Relaxed structures: Pd3Fe

In Pd3Fe, one Fe atom in 8 was replaced by Cr or Zn. All runs used one cell of 32 atoms, in which the atoms and the lattice relaxed.

Cr substituting for Fe in Pd3Fe (Pm-3m), 1 in 8, spin-polarized, relaxed in PBE (VASP):
{"group": "Pm-3m", "cell": {"a": 7.782}, "sites": [["Cr", "1a", 0, 0, 0], ["Fe", "1b", 0.5, 0.5, 0.5], ["Fe", "3c", 0, 0.5, 0.5], ["Fe", "3d", 0, 0, 0.5], ["Pd", "12i", 0, 0.2513, 0.2513], ["Pd", "12j", 0.2504, 0.2504, 0.5]]}

Zn substituting for Fe in Pd3Fe (Pm-3m), 1 in 8, spin-polarized, relaxed in PBE (VASP):
{"group": "Pm-3m", "cell": {"a": 7.778}, "sites": [["Fe", "1b", 0.5, 0.5, 0.5], ["Fe", "3c", 0, 0.5, 0.5], ["Fe", "3d", 0, 0, 0.5], ["Pd", "12i", 0, 0.2519, 0.2519], ["Pd", "12j", 0.2505, 0.2505, 0.5], ["Zn", "1a", 0, 0, 0]]}

Zn substituting for Fe in Pd3Fe (Pm-3m), 1 in 8, spin-polarized, relaxed in r2SCAN (VASP):
{"group": "Pm-3m", "cell": {"a": 7.73}, "sites": [["Fe", "1b", 0.5, 0.5, 0.5], ["Fe", "3c", 0, 0.5, 0.5], ["Fe", "3d", 0, 0, 0.5], ["Pd", "12i", 0, 0.2516, 0.2516], ["Pd", "12j", 0.2505, 0.2505, 0.5], ["Zn", "1a", 0, 0, 0]]}
